Relaxed structures: Fe2CoPtNi2

Films of Fe2CoPtNi2 with (110) faces were cut to different thicknesses. Each has the bulk's composition, and bare surfaces. The in-plane lattice was held at the bulk's, and all atoms relaxed.

The (110) surface of Fe2CoPtNi2 (P4mm), 3.6 Å film, spin-polarized, relaxed in PBEsol:
12
Lattice="10.5641 0 0 0 3.6339 0 0 0 14.8169" pbc="T T F"
Pt 7.033 1.817 6.443
Fe 0.046 1.817 6.549
Fe 3.488 1.817 6.513
Ni 1.777 0 6.631
Ni 8.914 0 6.623
Co 5.153 0 6.656
Ni 1.777 1.817 8.186
Co 5.153 1.817 8.16
Ni 8.914 1.817 8.194
Fe 0.046 0 8.268
Fe 3.488 0 8.304
Pt 7.033 0 8.374

The (110) surface of Fe2CoPtNi2 (P4mm), 5.5 Å film, spin-polarized, relaxed in PBEsol:
18
Lattice="10.5641 0 0 0 3.6339 0 0 0 16.6339" pbc="T T F"
Pt 7.041 1.817 6.395
Ni 1.748 0 6.615
Ni 8.948 0 6.601
Fe 0.022 1.817 6.586
Fe 3.506 1.817 6.6
Co 5.122 0 6.652
Fe 0.054 0 8.317
Fe 3.431 0 8.317
Pt 7.053 0 8.317
Ni 1.748 1.817 8.317
Co 5.261 1.817 8.317
Ni 8.91 1.817 8.317
Ni 1.748 0 10.019
Co 5.122 0 9.982
Ni 8.948 0 10.033
Fe 0.022 1.817 10.048
Fe 3.506 1.817 10.033
Pt 7.041 1.817 10.239

The (110) surface of Fe2CoPtNi2 (P4mm), 7.3 Å film, spin-polarized, relaxed in PBEsol:
24
Lattice="10.5641 0 0 0 3.6339 0 0 0 18.4508" pbc="T T F"
Pt 7.045 1.817 6.379
Ni 8.963 0 6.617
Fe 0.051 1.817 6.596
Fe 3.467 1.817 6.623
Ni 1.763 0 6.687
Co 5.102 0 6.662
Pt 7.045 0 8.273
Ni 1.744 1.817 8.342
Co 5.209 1.817 8.259
Ni 8.928 1.817 8.302
Fe 0.042 0 8.356
Fe 3.46 0 8.385
Ni 1.744 0 10.109
Ni 8.928 0 10.149
Fe 0.042 1.817 10.094
Fe 3.46 1.817 10.065
Co 5.209 0 10.191
Pt 7.045 1.817 10.178
Fe 3.467 0 11.828
Ni 1.763 1.817 11.764
Co 5.102 1.817 11.789
Ni 8.963 1.817 11.833
Fe 0.051 0 11.854
Pt 7.045 0 12.071
